Relaxed structures: Sb2SeTe2

In strained Sb2SeTe2, one Se atom in 7 was replaced by P, Cl or Bi. All runs used one cell of 35 atoms, in which the atoms and the lattice normal to the strained plane relaxed.

Sb2SeTe2 (R-3m), under -0.8% of biaxial strain in the (0001) plane (on the ordered crystal's own axes), relaxed in PBE+D3(BJ) (VASP):
{"group": "R-3m", "cell": {"a": 4.153, "c": 29.542}, "sites": [["Sb", "6c", 0, 0, 0.1064], ["Se", "3b", 0, 0, 0.5], ["Te", "6c", 0, 0, 0.2867]]}

P substituting for Se in Sb2SeTe2 (R-3m), under -0.8% of biaxial strain in the (0001) plane (on the ordered crystal's own axes), 1 in 7, relaxed in PBE+D3(BJ) (VASP):
{"group": "R-3", "cell": {"a": 10.989, "c": 29.328}, "sites": [["P", "3b", 0, 0, 0.5], ["Sb", "6c", 0, 0, 0.1039], ["Sb", "18f", 0.0456, 0.8165, 0.5569], ["Sb", "18f", 0.0503, 0.8099, 0.7719], ["Se", "18f", 0.0481, 0.8097, 0.1666], ["Te", "6c", 0, 0, 0.2878], ["Te", "18f", 0.0435, 0.8049, 0.9538], ["Te", "18f", 0.0472, 0.8109, 0.3803]]}

Cl substituting for Se in Sb2SeTe2 (R-3m), under -0.8% of biaxial strain in the (0001) plane (on the ordered crystal's own axes), 1 in 7, relaxed in PBE+D3(BJ) (VASP):
{"group": "R-3", "cell": {"a": 10.989, "c": 29.541}, "sites": [["Cl", "3b", 0, 0, 0.5], ["Sb", "6c", 0, 0, 0.1095], ["Sb", "18f", 0.0456, 0.8096, 0.7738], ["Sb", "18f", 0.0485, 0.8062, 0.5632], ["Se", "18f", 0.0481, 0.8088, 0.167], ["Te", "6c", 0, 0, 0.2864], ["Te", "18f", 0.0474, 0.8113, 0.9526], ["Te", "18f", 0.0479, 0.8073, 0.3787]]}

Bi substituting for Se in Sb2SeTe2 (R-3m), under -0.8% of biaxial strain in the (0001) plane (on the ordered crystal's own axes), 1 in 7, relaxed in PBE+D3(BJ) (VASP):
{"group": "R-3", "cell": {"a": 10.989, "c": 29.676}, "sites": [["Bi", "3b", 0, 0, 0.5], ["Sb", "6c", 0, 0, 0.1048], ["Sb", "18f", 0.0468, 0.8085, 0.7732], ["Sb", "18f", 0.049, 0.8054, 0.5623], ["Se", "18f", 0.0475, 0.8104, 0.1666], ["Te", "6c", 0, 0, 0.2862], ["Te", "18f", 0.0482, 0.8098, 0.3795], ["Te", "18f", 0.0579, 0.8196, 0.9558]]}
